Relaxed structures: Li4Rh2ZnPb

One point defect at a time was put into Li4Rh2ZnPb: Li vacancy (site 4 of 4); Zn-on-Li antisite (site 4 of 4). The perfect cell has 32 atoms. Its lattice was held, and the atoms relaxed.

A neutral Li vacancy (site 4 of 4) in Li4Rh2ZnPb (R3m), 32-atom cell, relaxed in PBEsol (Quantum ESPRESSO):
{"group": "R3m", "cell": {"a": 8.665, "c": 21.162}, "sites": [["Li", "3a", 0, 0, 0.2322], ["Li", "3a", 0, 0, 0.6264], ["Li", "3a", 0, 0, 0.7594], ["Li", "9b", 0.0048, 0.5024, 0.1238], ["Li", "9b", 0.0349, 0.5174, 0.7606], ["Li", "9b", 0.1674, 0.3349, 0.9595], ["Li", "9b", 0.1681, 0.3362, 0.5777], ["Pb", "3a", 0, 0, 0.3766], ["Pb", "9b", 0.0036, 0.5018, 0.375], ["Rh", "3a", 0, 0, 0.5055], ["Rh", "3a", 0, 0, 0.9943], ["Rh", "9b", 0.0008, 0.5004, 0.9925], ["Rh", "9b", 0.0018, 0.5009, 0.5048], ["Zn", "3a", 0, 0, 0.875], ["Zn", "9b", 0.1691, 0.3382, 0.2078]]}

A neutral Zn-on-Li antisite (site 4 of 4) in Li4Rh2ZnPb (R3m), 32-atom cell, relaxed in PBEsol (Quantum ESPRESSO):
{"group": "R3m", "cell": {"a": 8.665, "c": 21.162}, "sites": [["Li", "3a", 0, 0, 0.2487], ["Li", "3a", 0, 0, 0.6267], ["Li", "3a", 0, 0, 0.7644], ["Li", "9b", 0.0023, 0.5012, 0.2437], ["Li", "9b", 0.0024, 0.5012, 0.1245], ["Li", "9b", 0.0065, 0.5033, 0.7543], ["Li", "9b", 0.0084, 0.5042, 0.6242], ["Pb", "3a", 0, 0, 0.3775], ["Pb", "9b", 0.0109, 0.5054, 0.3739], ["Rh", "3a", 0, 0, 0.0033], ["Rh", "3a", 0, 0, 0.5056], ["Rh", "9b", 0.0053, 0.5027, 0.9916], ["Rh", "9b", 0.17, 0.34, 0.8362], ["Zn", "3a", 0, 0, 0.1306], ["Zn", "3a", 0, 0, 0.8802], ["Zn", "9b", 0.1671, 0.3343, 0.206]]}
